Tetragonal Zr2Co from first principles

This crystal was derived from Ti2Co (I4/mmm) by replacing Ti by Zr.

r2SCAN: meta-GGA DFT (our DFT code), gave the structure
HSE06: hybrid DFT (our DFT code), relaxed for itself
PBEsol: plane-wave DFT (our DFT code), relaxed for itself
PET-OMat-S: machine-learned potential, relaxed for itself

Computing times, on virtual CPUs of a shared AMD EPYC server
Method | k-points | One run
r2SCAN (our DFT code) | 12×12×12 | 69 s on 1 CPU
r2SCAN (VASP) | 12×12×12 | not given
PBEsol (our DFT code) | 12×12×12 | 38 s on 1 CPU
r2SCAN+SOC (VASP) | 12×12×12 | not given
LAK (VASP) | 12×12×12 | not given
HSE06 (our DFT code) | 10×10×10 | 32 s on 8 CPUs
PET-OMat-S | n/a | under 1 s on 1 CPU
PBEsol+DMFT (w2dynamics) | 16×16×16 | not given
One run is the wall time to compute the 3-atom cell from scratch, at fixed geometry with those k-points, plus any analysis of its bands, orbitals and charges, which differs between methods. DMFT's k-points and times are for primitive cells, which can have fewer atoms, and one run covers its bands and all the iterations of its loop.

r2SCAN tends to overstate a metal's moments. The Fermi velocity is from interpolated bands, which at times puts it 10 to 20% too low. HSE06 tends to make a metal's bands too wide and its moments too large, so a GGA is often nearer to measurement. The density of states is a broadened average over interpolated bands, and can be 20% or more from the value at the Fermi level itself. The spins were started parallel, and another order may lie lower.

The crystal is tetragonal (I4/mmm). Its primitive cell in POSCAR format:
Zr2Co
1.0
0 -3.2235 0
-3.2235 0 0
1.6117 -1.6117 -5.4056
Zr Co
2 1
Direct
0.3502 0.6498 0.2995
0.6498 0.3502 0.7005
0 0 0

At 0 K, r2SCAN finds no imaginary vibration at the zone centre.

Property | r2SCAN | HSE06 | PBEsol | PET-OMat-S
Formation energy (eV/atom) | −0.206 | −0.328 | −0.193 | −0.188
Spin moment per atom (μB) | 0.49 | 0.48 | 0.15 | n/a
Volume per atom (Å³) | 18.72 | 19.06 | 17.58 | 18.34
Bulk modulus (GPa) | n/a | 111 | 130 | 110
Density of states at E_F (states/eV per atom) | 0.72 | 0.52 | 1.08 | n/a
Shear modulus (GPa) | n/a | 64 | 44 | 36
Debye temperature from elasticity (K) | n/a | 375 | 309 | 284
Highest phonon at Γ (cm⁻¹) | 228 | 222 | 227 | 208
Mean Fermi velocity (10⁵ m/s) | 3.6 | n/a | 2.9 | n/a

It has no band gap in r2SCAN, and the states at the Fermi level are mainly Zr d. It has none in HSE06 either. Dynamical mean-field theory (PBEsol+DMFT in w2dynamics; U = 7.3 eV and J = 0.88 eV on Co d) describes the paramagnet at 600 K. Such results depend on U and J. The paramagnet is a metal whose quasiparticles are damped, so its mass enhancement is rough. It has a mass enhancement of 1.7 and no large unscreened d moment.

A sample of this composition has been made, with a cell that fits I4/mcm (Watanabe et al., 2023).